Relaxed structures: In2Ga3P2As3

In In2Ga3P2As3, every P atom was replaced by N or Sb. Each began in the structure of In2Ga3P2As3, and the atoms and the lattice relaxed within its symmetry.

In2Ga3P2As3 (Imm2), relaxed in PBE (VASP):
{"group": "Imm2", "cell": {"a": 4.117, "b": 4.117, "c": 29.241}, "sites": [["As", "2b", 0, 0.5, 0.147], ["As", "2b", 0, 0.5, 0.3563], ["As", "2b", 0, 0.5, 0.7437], ["Ga", "2a", 0, 0, 0.1956], ["Ga", "2a", 0, 0, 0.4044], ["Ga", "2a", 0, 0, 0.5985], ["In", "2a", 0, 0, 0.0015], ["In", "2a", 0, 0, 0.8001], ["P", "2b", 0, 0.5, 0.554], ["P", "2b", 0, 0.5, 0.949]]}
